Relaxed structures: LaN

In LaN, every N atom was replaced by P or As. Each began in the structure of LaN, and the atoms and the lattice relaxed within its symmetry.

LaN (Fm-3m), unstable to distortion according to a learned potential, relaxed in PBEsol (SIESTA):
{"group": "Fm-3m", "cell": {"a": 5.269}, "sites": [["La", "4a", 0, 0, 0], ["N", "4b", 0, 0, 0.5]]}
